Relaxed structures: AlZr

Films of AlZr with (11-20) faces were cut to different thicknesses. Each has the bulk's composition, and bare surfaces. The in-plane lattice was held at the bulk's, and all atoms relaxed.

The (11-20) surface of AlZr (P-6m2), 6.1 Å film, relaxed in PBE (GPAW):
8
Lattice="4.9156 0 0 0 5.3119 0 0 0 17.6072" pbc="T T F"
Zr 0 2.532 6.509
Al 2.458 1 6.926
Al 2.458 3.579 7.892
Zr 0 5.284 8.16
Zr 0 2.628 9.447
Al 2.458 0.923 9.716
Al 2.458 3.656 10.682
Zr 0 5.188 11.098

The (11-20) surface of AlZr (P-6m2), 7.7 Å film, relaxed in PBE (GPAW):
10
Lattice="4.9156 0 0 0 5.3119 0 0 0 19.1429" pbc="T T F"
Zr 0 2.605 6.563
Al 2.458 1.005 6.863
Al 2.458 3.562 8.078
Zr 0 5.287 8.067
Al 2.458 0.82 9.571
Zr 0 2.594 9.571
Al 2.458 3.562 11.065
Zr 0 5.287 11.076
Al 2.458 1.005 12.28
Zr 0 2.605 12.579

The (11-20) surface of AlZr (P-6m2), 9.2 Å film, relaxed in PBE (GPAW):
12
Lattice="4.9156 0 0 0 5.3119 0 0 0 20.6786" pbc="T T F"
Zr 0 2.602 6.505
Al 2.458 1.031 6.967
Al 2.458 3.586 8.017
Zr 0 5.298 8.135
Zr 0 2.569 9.443
Al 2.458 0.85 9.77
Al 2.458 3.506 10.908
Zr 0 5.225 11.236
Zr 0 2.642 12.544
Al 2.458 0.93 12.661
Al 2.458 3.687 13.712
Zr 0 5.257 14.174

The (11-20) surface of AlZr (P-6m2), 10.8 Å film, relaxed in PBE (GPAW):
14
Lattice="4.9156 0 0 0 5.3119 0 0 0 22.2144" pbc="T T F"
Zr 0 2.634 6.543
Al 2.458 1.089 6.951
Al 2.458 3.614 8.118
Zr 0 5.31 8.077
Zr 0 2.587 9.491
Al 2.458 0.812 9.71
Al 2.458 3.456 11.107
Zr 0 5.177 11.107
Al 2.458 0.812 12.504
Zr 0 2.587 12.724
Al 2.458 3.614 14.096
Zr 0 5.31 14.137
Al 2.458 1.089 15.263
Zr 0 2.634 15.671
